Relaxed structures: ZnV2O4

In ZnV2O4, one Zn atom in 4 was replaced by Co, Ge or As. All runs used one cell of 28 atoms, in which the atoms and the lattice relaxed.

Co substituting for Zn in ZnV2O4 (I41/amd), 1 in 4, spin-polarized, not the ground state, relaxed in r2SCAN:
{"group": "P-4m2", "cell": {"a": 5.937, "c": 8.35}, "sites": [["Co", "1b", 0.5, 0.5, 0], ["O", "4j", 0, 0.2295, 0.8837], ["O", "4j", 0, 0.2708, 0.3645], ["O", "4k", 0.2298, 0.5, 0.1328], ["O", "4k", 0.27, 0.5, 0.6155], ["V", "4j", 0, 0.2502, 0.1237], ["V", "4k", 0.2513, 0.5, 0.374], ["Zn", "1d", 0, 0, 0.5], ["Zn", "2g", 0, 0.5, 0.7496]]}

Co substituting for Zn in ZnV2O4 (I41/amd), 1 in 4, spin-polarized, not the ground state, relaxed in PBEsol:
{"group": "P-4m2", "cell": {"a": 5.879, "c": 8.301}, "sites": [["Co", "1b", 0.5, 0.5, 0], ["O", "4j", 0, 0.2298, 0.8838], ["O", "4j", 0, 0.2697, 0.3651], ["O", "4k", 0.231, 0.5, 0.1332], ["O", "4k", 0.269, 0.5, 0.6151], ["V", "4j", 0, 0.2518, 0.1243], ["V", "4k", 0.2506, 0.5, 0.3739], ["Zn", "1d", 0, 0, 0.5], ["Zn", "2g", 0, 0.5, 0.7504]]}

Co substituting for Zn in ZnV2O4 (I41/amd), 1 in 4, spin-polarized, not the ground state, relaxed in HSE06 (doubtful: the cells may be in different spin or electronic states, so their differences needn't come from the stated change):
{"group": "P-4m2", "cell": {"a": 5.988, "c": 8.357}, "sites": [["Co", "1b", 0.5, 0.5, 0], ["O", "4j", 0, 0.229, 0.8872], ["O", "4j", 0, 0.2725, 0.3644], ["O", "4k", 0.2268, 0.5, 0.1342], ["O", "4k", 0.2743, 0.5, 0.6163], ["V", "4j", 0, 0.2505, 0.1253], ["V", "4k", 0.2504, 0.5, 0.373], ["Zn", "1d", 0, 0, 0.5], ["Zn", "2g", 0, 0.5, 0.7518]]}

Co substituting for Zn in ZnV2O4 (I41/amd), 1 in 4, spin-polarized, not the ground state, relaxed in HSEsol (doubtful: the cells may be in different spin or electronic states, so their differences needn't come from the stated change):
{"group": "P-4m2", "cell": {"a": 5.935, "c": 8.274}, "sites": [["Co", "1b", 0.5, 0.5, 0], ["O", "4j", 0, 0.2293, 0.8868], ["O", "4j", 0, 0.2722, 0.365], ["O", "4k", 0.2271, 0.5, 0.1336], ["O", "4k", 0.2741, 0.5, 0.6168], ["V", "4j", 0, 0.2505, 0.1255], ["V", "4k", 0.2502, 0.5, 0.3729], ["Zn", "1d", 0, 0, 0.5], ["Zn", "2g", 0, 0.5, 0.7518]]}

Ge substituting for Zn in ZnV2O4 (I41/amd), 1 in 4, spin-polarized, not the ground state, relaxed in r2SCAN:
{"group": "P-4m2", "cell": {"a": 5.996, "c": 8.352}, "sites": [["Ge", "1b", 0.5, 0.5, 0], ["O", "4j", 0, 0.2315, 0.8852], ["O", "4j", 0, 0.2733, 0.3722], ["O", "4k", 0.2198, 0.5, 0.1426], ["O", "4k", 0.2734, 0.5, 0.6212], ["V", "4j", 0, 0.2426, 0.13], ["V", "4k", 0.2489, 0.5, 0.3846], ["Zn", "1d", 0, 0, 0.5], ["Zn", "2g", 0, 0.5, 0.7513]]}

Ge substituting for Zn in ZnV2O4 (I41/amd), 1 in 4, spin-polarized, not the ground state, relaxed in PBEsol:
{"group": "P-4m2", "cell": {"a": 5.917, "c": 8.43}, "sites": [["Ge", "1b", 0.5, 0.5, 0], ["O", "4j", 0, 0.2367, 0.8886], ["O", "4j", 0, 0.2677, 0.3682], ["O", "4k", 0.217, 0.5, 0.1463], ["O", "4k", 0.2704, 0.5, 0.6184], ["V", "4j", 0, 0.2394, 0.1302], ["V", "4k", 0.2475, 0.5, 0.3823], ["Zn", "1d", 0, 0, 0.5], ["Zn", "2g", 0, 0.5, 0.7506]]}

Ge substituting for Zn in ZnV2O4 (I41/amd), 1 in 4, spin-polarized, not the ground state, relaxed in HSE06:
{"group": "P-4m2", "cell": {"a": 6.026, "c": 8.469}, "sites": [["Ge", "1b", 0.5, 0.5, 0], ["O", "4j", 0, 0.2264, 0.8848], ["O", "4j", 0, 0.2722, 0.3696], ["O", "4k", 0.2148, 0.5, 0.1462], ["O", "4k", 0.2724, 0.5, 0.6136], ["V", "4j", 0, 0.2466, 0.1316], ["V", "4k", 0.2466, 0.5, 0.3796], ["Zn", "1d", 0, 0, 0.5], ["Zn", "2g", 0, 0.5, 0.7475]]}

Ge substituting for Zn in ZnV2O4 (I41/amd), 1 in 4, spin-polarized, not the ground state, relaxed in HSEsol:
{"group": "P-4m2", "cell": {"a": 5.969, "c": 8.399}, "sites": [["Ge", "1b", 0.5, 0.5, 0], ["O", "4j", 0, 0.227, 0.8846], ["O", "4j", 0, 0.2719, 0.3702], ["O", "4k", 0.2149, 0.5, 0.1462], ["O", "4k", 0.2719, 0.5, 0.6139], ["V", "4j", 0, 0.2464, 0.1317], ["V", "4k", 0.2466, 0.5, 0.3796], ["Zn", "1d", 0, 0, 0.5], ["Zn", "2g", 0, 0.5, 0.7473]]}

As substituting for Zn in ZnV2O4 (I41/amd), 1 in 4, spin-polarized, not the ground state, relaxed in r2SCAN:
{"group": "C2", "cell": {"a": 8.472, "b": 8.269, "c": 8.621, "beta": 93.13}, "sites": [["As", "2b", 0, 0.4917, 0.5], ["O", "4c", 0.1095, 0.1299, 0.6114], ["O", "4c", 0.1106, 0.3778, 0.8871], ["O", "4c", 0.1157, 0.6122, 0.1134], ["O", "4c", 0.1158, 0.6315, 0.6238], ["O", "4c", 0.1211, 0.86, 0.8607], ["O", "4c", 0.1285, 0.8904, 0.3901], ["O", "4c", 0.1453, 0.1243, 0.1336], ["O", "4c", 0.1632, 0.3689, 0.3455], ["V", "4c", 0.105, 0.8853, 0.6248], ["V", "4c", 0.1208, 0.6205, 0.8779], ["V", "4c", 0.1228, 0.1303, 0.3705], ["V", "4c", 0.1354, 0.367, 0.1193], ["Zn", "2a", 0, 0.9933, 0], ["Zn", "4c", 0.2496, 0.2537, 0.7534]]}

As substituting for Zn in ZnV2O4 (I41/amd), 1 in 4, spin-polarized, not the ground state, relaxed in PBEsol:
{"group": "C2", "cell": {"a": 8.462, "b": 8.164, "c": 8.526, "beta": 93.26}, "sites": [["As", "2b", 0, 0.4864, 0.5], ["O", "4c", 0.1079, 0.3772, 0.8826], ["O", "4c", 0.1093, 0.1281, 0.6098], ["O", "4c", 0.1152, 0.6162, 0.1121], ["O", "4c", 0.1202, 0.6317, 0.6284], ["O", "4c", 0.1256, 0.8861, 0.3892], ["O", "4c", 0.1269, 0.865, 0.8612], ["O", "4c", 0.1427, 0.1237, 0.1362], ["O", "4c", 0.1613, 0.3702, 0.3477], ["V", "4c", 0.1077, 0.8843, 0.6245], ["V", "4c", 0.1231, 0.6218, 0.8799], ["V", "4c", 0.1252, 0.128, 0.3713], ["V", "4c", 0.1332, 0.3687, 0.1174], ["Zn", "2a", 0, 0.9933, 0], ["Zn", "4c", 0.249, 0.2532, 0.7525]]}

As substituting for Zn in ZnV2O4 (I41/amd), 1 in 4, spin-polarized, not the ground state, relaxed in HSE06:
{"group": "C2", "cell": {"a": 8.45, "b": 8.363, "c": 8.605, "beta": 93.06}, "sites": [["As", "2b", 0, 0.4873, 0.5], ["O", "4c", 0.1045, 0.1276, 0.6143], ["O", "4c", 0.1108, 0.3832, 0.8879], ["O", "4c", 0.1155, 0.6273, 0.622], ["O", "4c", 0.1165, 0.613, 0.1131], ["O", "4c", 0.1227, 0.8574, 0.8629], ["O", "4c", 0.1321, 0.8949, 0.3889], ["O", "4c", 0.1461, 0.1299, 0.1341], ["O", "4c", 0.158, 0.3642, 0.344], ["V", "4c", 0.1061, 0.879, 0.6223], ["V", "4c", 0.1192, 0.6221, 0.8767], ["V", "4c", 0.1239, 0.1287, 0.3727], ["V", "4c", 0.1356, 0.371, 0.1189], ["Zn", "2a", 0, 0.9953, 0], ["Zn", "4c", 0.2473, 0.2546, 0.753]]}

As substituting for Zn in ZnV2O4 (I41/amd), 1 in 4, spin-polarized, not the ground state, relaxed in HSEsol:
{"group": "C2", "cell": {"a": 8.376, "b": 8.262, "c": 8.538, "beta": 93.11}, "sites": [["As", "2b", 0, 0.4852, 0.5], ["O", "4c", 0.105, 0.1282, 0.6136], ["O", "4c", 0.1106, 0.3817, 0.8876], ["O", "4c", 0.1157, 0.6272, 0.6228], ["O", "4c", 0.1168, 0.6135, 0.1128], ["O", "4c", 0.1218, 0.8585, 0.8624], ["O", "4c", 0.1331, 0.8938, 0.3897], ["O", "4c", 0.1462, 0.1289, 0.1343], ["O", "4c", 0.1587, 0.3664, 0.3437], ["V", "4c", 0.1054, 0.8796, 0.6227], ["V", "4c", 0.1189, 0.6217, 0.8762], ["V", "4c", 0.1247, 0.1291, 0.3728], ["V", "4c", 0.1359, 0.3709, 0.1184], ["Zn", "2a", 0, 0.9956, 0], ["Zn", "4c", 0.2475, 0.2544, 0.7527]]}
